Relaxed structures: Ge8SSe6Te

In Ge8SSe6Te, one Ge atom in 16 (site 1 of 8) was replaced by Ga, Sb or Bi. All runs used one cell of 32 atoms, in which the atoms and the lattice relaxed.

Ge8SSe6Te (Pm), relaxed in r2SCAN+rVV10:
{"group": "Pm", "cell": {"a": 9.042, "b": 3.833, "c": 11.042, "beta": 90.3}, "sites": [["Ge", "1a", 0.0506, 0, 0.865], ["Ge", "1a", 0.1962, 0, 0.3788], ["Ge", "1a", 0.5585, 0, 0.8692], ["Ge", "1a", 0.6863, 0, 0.3853], ["Ge", "1b", 0.3029, 0.5, 0.6229], ["Ge", "1b", 0.4424, 0.5, 0.1324], ["Ge", "1b", 0.8191, 0.5, 0.6212], ["Ge", "1b", 0.9627, 0.5, 0.1281], ["S", "1a", 0.9897, 0, 0.6514], ["Se", "1a", 0.2558, 0, 0.1519], ["Se", "1a", 0.4906, 0, 0.6453], ["Se", "1b", 0.0091, 0.5, 0.3556], ["Se", "1b", 0.2388, 0.5, 0.8473], ["Se", "1b", 0.4999, 0.5, 0.359], ["Se", "1b", 0.7454, 0.5, 0.8447], ["Te", "1a", 0.7519, 0, 0.1419]]}

Ge8SSe6Te (Pm), relaxed in rVV10:
{"group": "Pm", "cell": {"a": 8.957, "b": 3.978, "c": 11.343, "beta": 90.46}, "sites": [["Ge", "1a", 0.0564, 0, 0.8634], ["Ge", "1a", 0.1905, 0, 0.3773], ["Ge", "1a", 0.561, 0, 0.8649], ["Ge", "1a", 0.6844, 0, 0.3816], ["Ge", "1b", 0.306, 0.5, 0.6257], ["Ge", "1b", 0.4362, 0.5, 0.1343], ["Ge", "1b", 0.824, 0.5, 0.625], ["Ge", "1b", 0.9593, 0.5, 0.1302], ["S", "1a", 0.0006, 0, 0.65], ["Se", "1a", 0.2437, 0, 0.15], ["Se", "1a", 0.5007, 0, 0.6402], ["Se", "1b", 0.2517, 0.5, 0.8519], ["Se", "1b", 0.4914, 0.5, 0.3606], ["Se", "1b", 0.7554, 0.5, 0.8485], ["Se", "1b", 0.9969, 0.5, 0.3584], ["Te", "1a", 0.7419, 0, 0.1378]]}

Ga substituting for Ge (site 1 of 8) in Ge8SSe6Te (Pm), 1 in 16, relaxed in r2SCAN+rVV10:
32
Lattice="0 -7.683 0 8.8407 0 0.0019 -0.0029 3.8415 11.1747" pbc="T T T"
Ge 4.936 -5.762 1.495
Te 2.169 -3.854 1.489
Ge 0.293 -1.921 1.46
Ge 4.891 -1.921 1.501
Te 2.169 0.012 1.489
Ga 0.227 -5.762 1.657
Se 6.661 -3.876 1.673
Se 6.661 0.034 1.673
Se 4.418 -5.762 3.999
Se 4.421 -1.921 4.009
Se 8.803 -1.921 3.984
Se 8.765 -5.762 4.147
Ge 2.72 -3.84 4.213
Ge 7.088 -3.83 4.232
Ge 2.72 -0.001 4.213
Ge 7.088 -0.012 4.232
Ge 1.625 -1.921 6.967
Ge 6.175 -1.921 6.971
Ge 1.618 1.921 6.966
Ge 6.184 1.921 6.988
Se 4.479 -3.845 7.192
Se 4.479 0.003 7.192
S 0.08 -3.837 7.299
S 0.08 -0.005 7.299
Se 2.25 -1.921 9.431
Se 2.247 1.921 9.443
Se 6.714 -1.921 9.461
Se 6.717 1.921 9.475
Ge 3.94 -3.842 9.676
Ge 8.422 -3.837 9.663
Ge 3.94 0 9.676
Ge 8.422 -0.005 9.663

Ga substituting for Ge (site 1 of 8) in Ge8SSe6Te (Pm), 1 in 16, relaxed in rVV10:
32
Lattice="0 -7.9873 0 8.7371 0 0.0323 0.0355 3.9937 11.543" pbc="T T T"
Te 2.313 -4.006 1.499
Te 2.313 0.012 1.499
Ge 4.964 -5.99 1.609
Ge 0.386 -1.997 1.555
Ge 4.908 -1.997 1.605
Se 6.739 -4.037 1.724
Se 6.739 0.043 1.724
Ga 0.326 -5.99 1.751
Se 4.497 -5.99 4.181
Se 0.126 -1.997 4.152
Se 4.505 -1.997 4.181
Se 0.093 -5.991 4.335
Ge 2.76 -3.993 4.317
Ge 2.76 -0.001 4.317
Ge 7.105 -3.986 4.36
Ge 7.105 -0.008 4.36
Ge 1.552 -1.997 7.265
Ge 6.072 -1.997 7.274
Ge 1.544 1.997 7.265
Ge 6.077 1.997 7.285
Se 4.316 -3.996 7.361
Se 4.316 0.002 7.361
S 8.695 -3.99 7.546
S 8.695 -0.004 7.546
Se 2.108 -1.997 9.8
Se 2.112 1.997 9.821
Ge 3.859 -3.994 9.924
Se 6.501 -1.997 9.857
Ge 3.859 0 9.924
Se 6.496 1.997 9.867
Ge 8.261 -3.993 9.969
Ge 8.261 0 9.969

Sb substituting for Ge (site 1 of 8) in Ge8SSe6Te (Pm), 1 in 16, relaxed in r2SCAN+rVV10:
32
Lattice="0 -7.6241 0 9.0953 0 -0.0154 -0.0216 3.812 11.0785" pbc="T T T"
Sb 0.242 -5.718 1.276
Ge 0.257 -1.906 1.419
Ge 5.038 -1.906 1.425
Ge 4.991 -5.718 1.453
Te 2.264 -3.75 1.565
Te 2.264 -0.062 1.565
Se 6.719 -3.828 1.707
Se 6.719 0.016 1.707
Se 8.968 -5.718 3.947
Se 4.52 -1.906 3.942
Se 8.977 -1.906 3.925
Se 4.51 -5.718 3.964
Ge 7.258 -3.796 4.226
Ge 7.258 -0.016 4.226
Ge 2.813 -3.815 4.283
Ge 2.813 0.003 4.283
Ge 1.665 -1.906 6.88
Ge 6.336 -1.906 6.889
Ge 1.673 1.906 6.89
Ge 6.35 1.906 6.904
Se 4.635 -3.815 7.142
Se 4.635 0.003 7.142
S 0.116 -3.815 7.206
S 0.116 0.003 7.206
Se 2.357 -1.906 9.36
Se 6.955 -1.906 9.371
Se 2.347 1.906 9.372
Se 6.939 1.906 9.397
Ge 8.663 -3.821 9.549
Ge 8.663 0.009 9.549
Ge 4.06 -3.819 9.62
Ge 4.06 0.007 9.62

Sb substituting for Ge (site 1 of 8) in Ge8SSe6Te (Pm), 1 in 16, relaxed in rVV10:
32
Lattice="0 -7.9369 0 8.9305 0 0.0206 0.0232 3.9685 11.4381" pbc="T T T"
Sb 0.34 -5.953 1.265
Ge 0.298 -1.984 1.478
Ge 5.076 -1.984 1.526
Ge 5.021 -5.953 1.55
Te 2.34 -3.903 1.593
Te 2.34 -0.066 1.593
Se 6.767 -3.986 1.815
Se 6.767 0.017 1.815
Se 0.048 -5.953 4.128
Se 4.537 -5.953 4.12
Se 0.048 -1.984 4.091
Se 4.535 -1.984 4.101
Ge 2.798 -3.976 4.403
Ge 7.252 -3.971 4.434
Ge 2.798 0.007 4.403
Ge 7.252 0.003 4.434
Ge 1.581 -1.984 7.122
Ge 1.579 1.984 7.137
Ge 6.208 -1.984 7.171
Ge 6.227 1.984 7.188
Se 4.461 -3.975 7.333
Se 4.461 0.006 7.333
S 8.927 -3.965 7.442
S 8.927 -0.003 7.442
Se 2.217 -1.984 9.679
Se 6.711 -1.984 9.745
Se 2.194 1.984 9.709
Se 6.701 1.984 9.772
Ge 3.957 -3.981 9.882
Ge 8.466 -3.973 9.875
Ge 3.957 0.013 9.882
Ge 8.466 0.004 9.875

Bi substituting for Ge (site 1 of 8) in Ge8SSe6Te (Pm), 1 in 16, relaxed in r2SCAN+rVV10:
32
Lattice="0 -7.677 0 8.9706 0 0.007 0.0039 3.8385 11.1861" pbc="T T T"
Bi 0.201 -5.758 1.132
Ge 4.969 -5.758 1.54
Ge 0.32 -1.919 1.465
Ge 5.004 -1.919 1.503
Te 2.298 -3.779 1.576
Te 2.298 -0.06 1.576
Se 6.68 -3.858 1.796
Se 6.68 0.02 1.796
Se 4.474 -5.758 4.04
Se 4.471 -1.919 4.011
Se 8.929 -1.919 4
Se 8.913 -5.758 4.062
Ge 2.771 -3.847 4.307
Ge 7.243 -3.847 4.338
Ge 2.771 0.009 4.307
Ge 7.243 0.008 4.338
Ge 1.64 -1.919 6.936
Ge 1.633 1.919 6.947
Ge 6.237 -1.919 6.961
Ge 6.267 1.919 7
Se 4.548 -3.848 7.219
Se 4.548 0.009 7.219
S 0.088 -3.835 7.262
S 0.088 -0.003 7.262
Se 2.302 -1.919 9.429
Se 6.836 -1.919 9.454
Se 2.268 1.919 9.462
Se 6.823 1.919 9.506
Ge 8.539 -3.848 9.624
Ge 8.539 0.009 9.624
Ge 3.987 -3.856 9.699
Ge 3.987 0.017 9.699

Bi substituting for Ge (site 1 of 8) in Ge8SSe6Te (Pm), 1 in 16, relaxed in rVV10:
32
Lattice="0 -7.9677 0 8.9039 0 0.0316 0.0344 3.9839 11.4862" pbc="T T T"
Bi 0.278 -5.976 1.166
Ge 0.336 -1.992 1.509
Ge 5.003 -5.976 1.618
Te 2.374 -3.907 1.593
Ge 5.057 -1.992 1.566
Te 2.374 -0.077 1.593
Se 6.752 -4.005 1.869
Se 6.752 0.021 1.869
Se 0.073 -1.992 4.119
Se 4.53 -1.992 4.136
Se 0.069 -5.976 4.17
Se 4.525 -5.976 4.173
Ge 2.783 -3.99 4.401
Ge 2.783 0.006 4.401
Ge 7.26 -3.998 4.487
Ge 7.26 0.014 4.487
Ge 1.583 -1.992 7.147
Ge 6.187 -1.992 7.208
Ge 1.58 1.992 7.161
Ge 6.209 1.992 7.229
Se 4.445 -3.992 7.368
Se 4.445 0.008 7.368
S 8.903 -3.979 7.476
S 8.903 -0.005 7.476
Se 2.217 -1.992 9.71
Se 2.179 1.992 9.746
Se 6.691 -1.992 9.787
Se 6.68 1.992 9.818
Ge 3.949 -4.003 9.917
Ge 8.442 -3.996 9.9
Ge 3.949 0.019 9.917
Ge 8.442 0.012 9.9
